Relaxed structures: Si2CGe

In Si2CGe, one Ge atom in 9 was replaced by P, As or Sb. All runs used one cell of 36 atoms, in which the atoms and the lattice relaxed.

Si2CGe (P3m1), relaxed in r2SCAN:
{"group": "P3m1", "cell": {"a": 3.45, "c": 5.9}, "sites": [["C", "1c", "2/3", "1/3", 0.1276], ["Ge", "1b", "1/3", "2/3", 0.6341], ["Si", "1b", "1/3", "2/3", 0.0361], ["Si", "1c", "2/3", "1/3", 0.4521]]}

P substituting for Ge in Si2CGe (P3m1), 1 in 9, relaxed in r2SCAN:
{"group": "R3m", "cell": {"a": 10.348, "c": 17.592}, "sites": [["C", "9b", 0.1101, 0.2201, 0.7379], ["C", "9b", 0.1104, 0.2208, 0.0667], ["C", "9b", 0.1109, 0.2217, 0.4017], ["Ge", "3a", 0, 0, 0.2319], ["Ge", "3a", 0, 0, 0.5666], ["Ge", "18c", 0.0011, 0.3317, 0.5665], ["P", "3a", 0, 0, 0.9035], ["Si", "3a", 0, 0, 0.0977], ["Si", "3a", 0, 0, 0.4323], ["Si", "3a", 0, 0, 0.7679], ["Si", "9b", 0.1101, 0.2202, 0.6287], ["Si", "9b", 0.1104, 0.2208, 0.9581], ["Si", "9b", 0.1105, 0.221, 0.2931], ["Si", "18c", 0.0005, 0.3326, 0.4321]]}

As substituting for Ge in Si2CGe (P3m1), 1 in 9, relaxed in r2SCAN:
{"group": "R3m", "cell": {"a": 10.379, "c": 17.64}, "sites": [["As", "3a", 0, 0, 0.9015], ["C", "9b", 0.1104, 0.2208, 0.7365], ["C", "9b", 0.1109, 0.2218, 0.0677], ["C", "9b", 0.111, 0.222, 0.402], ["Ge", "3a", 0, 0, 0.2327], ["Ge", "3a", 0, 0, 0.5669], ["Ge", "18c", 0, 0.3316, 0.5665], ["Si", "3a", 0, 0, 0.0985], ["Si", "3a", 0, 0, 0.4325], ["Si", "3a", 0, 0, 0.7635], ["Si", "9b", 0.1069, 0.5535, 0.6264], ["Si", "9b", 0.1106, 0.2213, 0.6277], ["Si", "9b", 0.1107, 0.2214, 0.2934], ["Si", "18c", 0.0004, 0.3343, 0.099]]}

As substituting for Ge in Si2CGe (P3m1), 1 in 9, relaxed in PBEsol:
{"group": "R3m", "cell": {"a": 10.263, "c": 17.751}, "sites": [["As", "3a", 0, 0, 0.2342], ["C", "9b", 0.1107, 0.2214, 0.0709], ["C", "9b", 0.1109, 0.2217, 0.736], ["C", "9b", 0.111, 0.5555, 0.0681], ["Ge", "3a", 0, 0, 0.5641], ["Ge", "3a", 0, 0, 0.8989], ["Ge", "18c", 0.0026, 0.3355, 0.565], ["Si", "3a", 0, 0, 0.0966], ["Si", "3a", 0, 0, 0.4303], ["Si", "3a", 0, 0, 0.7649], ["Si", "9b", 0.106, 0.553, 0.9609], ["Si", "9b", 0.1105, 0.2211, 0.6286], ["Si", "9b", 0.1106, 0.2212, 0.9632], ["Si", "18c", 0, 0.3326, 0.7646]]}

Sb substituting for Ge in Si2CGe (P3m1), 1 in 9, relaxed in r2SCAN:
{"group": "R3m", "cell": {"a": 10.421, "c": 17.785}, "sites": [["C", "9b", 0.1089, 0.5544, 0.0701], ["C", "9b", 0.1095, 0.5547, 0.734], ["C", "9b", 0.1104, 0.5552, 0.4021], ["Ge", "3a", 0, 0, 0.5671], ["Ge", "3a", 0, 0, 0.9005], ["Ge", "18c", 0.0018, 0.3337, 0.5663], ["Sb", "3a", 0, 0, 0.2314], ["Si", "3a", 0, 0, 0.0887], ["Si", "3a", 0, 0, 0.4329], ["Si", "3a", 0, 0, 0.7661], ["Si", "9b", 0.0967, 0.5483, 0.9636], ["Si", "9b", 0.1098, 0.5549, 0.6262], ["Si", "9b", 0.1109, 0.2219, 0.6275], ["Si", "18c", 0.0006, 0.3336, 0.7658]]}

Sb substituting for Ge in Si2CGe (P3m1), 1 in 9, relaxed in PBEsol:
{"group": "R3m", "cell": {"a": 10.304, "c": 17.882}, "sites": [["C", "9b", 0.109, 0.5545, 0.4014], ["C", "9b", 0.1094, 0.5547, 0.7374], ["C", "9b", 0.1107, 0.5554, 0.0696], ["Ge", "3a", 0, 0, 0.232], ["Ge", "3a", 0, 0, 0.5662], ["Ge", "18c", 0.0023, 0.3339, 0.2316], ["Sb", "3a", 0, 0, 0.897], ["Si", "3a", 0, 0, 0.0984], ["Si", "3a", 0, 0, 0.4321], ["Si", "3a", 0, 0, 0.7544], ["Si", "9b", 0.0954, 0.5477, 0.6316], ["Si", "9b", 0.1095, 0.5548, 0.2945], ["Si", "9b", 0.1107, 0.2213, 0.2958], ["Si", "18c", 0.0004, 0.3337, 0.4316]]}
